Relaxed structures: Ca3Zn8In3

One point defect at a time was put into Ca3Zn8In3: In vacancy (12-fold site); In vacancy (8-fold site). The perfect cell has 28 atoms. Its lattice was held, and the atoms relaxed.

A neutral In vacancy (12-fold site) in Ca3Zn8In3 (C2/m), 28-atom cell, relaxed in r2SCAN:
{"group": "C2/m", "cell": {"a": 13.947, "b": 9.796, "c": 8.752, "beta": 108.31}, "sites": [["Ca", "2a", 0, 0, 0], ["Ca", "2c", 0, 0, 0.5], ["Ca", "4i", 0.1951, 0.5, 0.8489], ["Ca", "4i", 0.1973, 0.5, 0.3478], ["In", "2d", 0, 0.5, 0.5], ["In", "8j", 0.0002, 0.2892, 0.2322], ["Zn", "8j", 0.146, 0.2671, 0.5728], ["Zn", "8j", 0.1544, 0.2593, 0.0769], ["Zn", "8j", 0.1684, 0.1294, 0.8314], ["Zn", "8j", 0.1701, 0.1302, 0.3376]]}

A neutral In vacancy (12-fold site) in Ca3Zn8In3 (C2/m), 28-atom cell, relaxed in PBEsol:
{"group": "C2/m", "cell": {"a": 13.846, "b": 9.703, "c": 8.689, "beta": 108.33}, "sites": [["Ca", "2a", 0, 0, 0], ["Ca", "2c", 0, 0, 0.5], ["Ca", "4i", 0.1971, 0.5, 0.8501], ["Ca", "4i", 0.2007, 0.5, 0.3494], ["In", "2d", 0, 0.5, 0.5], ["In", "8j", 0.0011, 0.2968, 0.2258], ["Zn", "8j", 0.145, 0.269, 0.5722], ["Zn", "8j", 0.1571, 0.2609, 0.0777], ["Zn", "8j", 0.1648, 0.1293, 0.8291], ["Zn", "8j", 0.1688, 0.1308, 0.3368]]}

A neutral In vacancy (8-fold site) in Ca3Zn8In3 (C2/m), 28-atom cell, relaxed in r2SCAN:
27
Lattice="2.1895 -4.8979 6.6209 -2.1895 -4.8979 -6.6209 8.7518 0 0.002" pbc="T T T"
Zn 0.004 -6.287 -4.509
Zn -0.006 -3.699 -4.468
Zn 4.368 -6.135 -4.372
Zn 4.38 -3.615 -4.41
Ca 6.583 -4.937 -2.641
Ca 2.177 -4.821 -2.612
Zn -0.025 -2.605 -2.073
Zn 0.021 -7.218 -1.96
Zn 4.353 -7.225 -2.018
Zn 4.395 -2.613 -1.988
In 6.564 -6.969 0.002
In 2.188 -6.948 0.001
In 0.034 -4.789 -0.004
In 4.342 -4.789 0.005
In 6.564 -2.719 0.002
Ca 0.018 -0.04 -0.008
Ca 4.358 -0.04 0.009
Zn 4.355 -7.218 1.961
Zn 8.775 -7.225 2.021
Zn 8.733 -2.613 1.991
Zn 4.401 -2.605 2.074
Ca 6.544 -4.937 2.644
Ca 2.199 -4.821 2.613
Zn 8.76 -6.135 4.375
Zn 8.748 -3.615 4.413
Zn 4.372 -6.287 4.51
Zn 4.382 -3.699 4.469

A neutral In vacancy (8-fold site) in Ca3Zn8In3 (C2/m), 28-atom cell, relaxed in PBEsol:
27
Lattice="2.1745 -4.8513 6.5729 -2.1745 -4.8513 -6.5729 8.6887 0 0.003" pbc="T T T"
Zn 0.002 -6.229 -4.499
Zn -0.007 -3.673 -4.428
Zn 4.349 -3.579 -4.373
Zn 4.338 -6.078 -4.335
Ca 6.537 -4.888 -2.623
Ca 2.16 -4.786 -2.602
Zn 0.021 -7.133 -1.955
Zn 4.32 -7.138 -1.983
Zn -0.023 -2.595 -2.047
Zn 4.36 -2.601 -1.963
In 2.172 -6.892 0.001
In 6.517 -6.887 0.002
In 0.056 -4.736 -0.006
In 4.288 -4.736 0.007
In 6.517 -2.701 0.002
Ca 0.008 -0.034 -0.009
Ca 4.336 -0.034 0.011
Zn 4.323 -7.133 1.956
Zn 8.713 -7.138 1.988
Zn 4.367 -2.595 2.049
Zn 8.673 -2.601 1.968
Ca 6.496 -4.888 2.627
Ca 2.185 -4.786 2.603
Zn 8.695 -6.078 4.339
Zn 4.351 -3.673 4.43
Zn 8.684 -3.579 4.378
Zn 4.342 -6.229 4.5
